Relaxed structures: Cd2SSe

In Cd2SSe, one Cd atom in 18 (next to 3 S and 1 Se) was replaced by In or Au. All runs used one cell of 36 atoms, in which the atoms and the lattice relaxed.

In substituting for Cd (next to 3 S and 1 Se) in Cd2SSe (P3m1), 1 in 18, relaxed in PBE (VASP):
{"group": "R3m", "cell": {"a": 12.919, "c": 21.075}, "sites": [["Cd", "3a", 0, 0, 0.1705], ["Cd", "3a", 0, 0, 0.5034], ["Cd", "9b", 0.2212, 0.4425, 0.3292], ["Cd", "9b", 0.222, 0.111, 0.3297], ["Cd", "9b", 0.2221, 0.4442, 0.664], ["Cd", "18c", 0.0009, 0.3357, 0.8366], ["In", "3a", 0, 0, 0.8369], ["S", "9b", 0.2214, 0.4429, 0.5409], ["S", "9b", 0.2217, 0.1109, 0.5407], ["S", "9b", 0.2221, 0.111, 0.2074], ["Se", "3a", 0, 0, 0.0423], ["Se", "3a", 0, 0, 0.3755], ["Se", "3a", 0, 0, 0.7077], ["Se", "18c", 0, 0.3332, 0.3755]]}

Au substituting for Cd (next to 3 S and 1 Se) in Cd2SSe (P3m1), 1 in 18, spin-polarized, relaxed in PBE (VASP):
{"group": "R3m", "cell": {"a": 12.832, "c": 20.997}, "sites": [["Au", "3a", 0, 0, 0.8412], ["Cd", "3a", 0, 0, 0.17], ["Cd", "3a", 0, 0, 0.5037], ["Cd", "9b", 0.2186, 0.1093, 0.6632], ["Cd", "9b", 0.2219, 0.1109, 0.9948], ["Cd", "9b", 0.2222, 0.4443, 0.996], ["Cd", "18c", 0.0021, 0.3346, 0.5036], ["S", "9b", 0.2181, 0.1091, 0.873], ["S", "9b", 0.2221, 0.4441, 0.8738], ["S", "9b", 0.2222, 0.4443, 0.2075], ["Se", "3a", 0, 0, 0.0423], ["Se", "3a", 0, 0, 0.3756], ["Se", "3a", 0, 0, 0.7136], ["Se", "18c", 0.0002, 0.3331, 0.7087]]}
